Relaxed structures: MgPbBr4

In MgPbBr4, a fraction x of the Mg atoms was replaced by Zn. Every composition used one cell of 12 atoms with 2 of these sites, and the atoms and the lattice relaxed.

MgPbBr4 (P2/m), relaxed in HSE06+D3(BJ) (our DFT code):
{"group": "P2/m", "cell": {"a": 6.128, "b": 3.993, "c": 7.303, "beta": 92.4}, "sites": [["Br", "2m", 0.2412, 0, 0.3647], ["Br", "2n", 0.2673, 0.5, 0.8005], ["Mg", "1f", 0, 0.5, 0.5], ["Pb", "1a", 0, 0, 0]]}

MgPbBr4 (P2/m), relaxed in LDA (SIESTA):
{"group": "P2/m", "cell": {"a": 5.91, "b": 3.947, "c": 7.215, "beta": 91.93}, "sites": [["Br", "2m", 0.253, 0, 0.3635], ["Br", "2n", 0.2806, 0.5, 0.7992], ["Mg", "1f", 0, 0.5, 0.5], ["Pb", "1a", 0, 0, 0]]}

MgZnPb2Br8 (C2/m), relaxed in rVV10 (our DFT code):
{"group": "C2/m", "cell": {"a": 12.374, "b": 8.085, "c": 9.456, "beta": 128.43}, "sites": [["Br", "4i", 0.0133, 0.5, 0.7979], ["Br", "4i", 0.0143, 0, 0.8002], ["Br", "8j", 0.1882, 0.2535, 0.6338], ["Mg", "2c", 0, 0, 0.5], ["Pb", "4e", 0.25, 0.25, 0], ["Zn", "2d", 0, 0.5, 0.5]]}

MgZnPb2Br8 (C2/m), relaxed in HSE06+D3(BJ) (our DFT code):
{"group": "C2/m", "cell": {"a": 12.24, "b": 7.923, "c": 9.295, "beta": 128.47}, "sites": [["Br", "4i", 0.015, 0.5, 0.7967], ["Br", "4i", 0.016, 0, 0.8008], ["Br", "8j", 0.1864, 0.2539, 0.6332], ["Mg", "2c", 0, 0, 0.5], ["Pb", "4e", 0.25, 0.25, 0], ["Zn", "2d", 0, 0.5, 0.5]]}

MgZnPb2Br8 (C2/m), relaxed in LDA (SIESTA):
{"group": "C2/m", "cell": {"a": 11.773, "b": 7.787, "c": 9.118, "beta": 127.9}, "sites": [["Br", "4i", 0.0065, 0.5, 0.7917], ["Br", "4i", 0.0079, 0, 0.799], ["Br", "8j", 0.1914, 0.2576, 0.6333], ["Mg", "2c", 0, 0, 0.5], ["Pb", "4e", 0.25, 0.25, 0], ["Zn", "2d", 0, 0.5, 0.5]]}

ZnPbBr4 (P2/m), relaxed in r2SCAN+D3(BJ) (our DFT code):
{"group": "P2/m", "cell": {"a": 6.264, "b": 3.951, "c": 7.314, "beta": 92.8}, "sites": [["Br", "2m", 0.2338, 0, 0.369], ["Br", "2n", 0.2616, 0.5, 0.7951], ["Pb", "1a", 0, 0, 0], ["Zn", "1f", 0, 0.5, 0.5]]}

ZnPbBr4 (P2/m), relaxed in rVV10 (our DFT code):
{"group": "P2/m", "cell": {"a": 6.173, "b": 4.01, "c": 7.399, "beta": 92.51}, "sites": [["Br", "2m", 0.2414, 0, 0.3678], ["Br", "2n", 0.2732, 0.5, 0.7979], ["Pb", "1a", 0, 0, 0], ["Zn", "1f", 0, 0.5, 0.5]]}

ZnPbBr4 (P2/m), relaxed in HSE06+D3(BJ) (our DFT code):
{"group": "P2/m", "cell": {"a": 6.108, "b": 3.928, "c": 7.27, "beta": 92.83}, "sites": [["Br", "2m", 0.238, 0, 0.3688], ["Br", "2n", 0.2686, 0.5, 0.7968], ["Pb", "1a", 0, 0, 0], ["Zn", "1f", 0, 0.5, 0.5]]}

ZnPbBr4 (P2/m), relaxed in LDA (SIESTA):
{"group": "P2/m", "cell": {"a": 5.855, "b": 3.831, "c": 7.194, "beta": 92.48}, "sites": [["Br", "2m", 0.2462, 0, 0.3692], ["Br", "2n", 0.282, 0.5, 0.791], ["Pb", "1a", 0, 0, 0], ["Zn", "1f", 0, 0.5, 0.5]]}
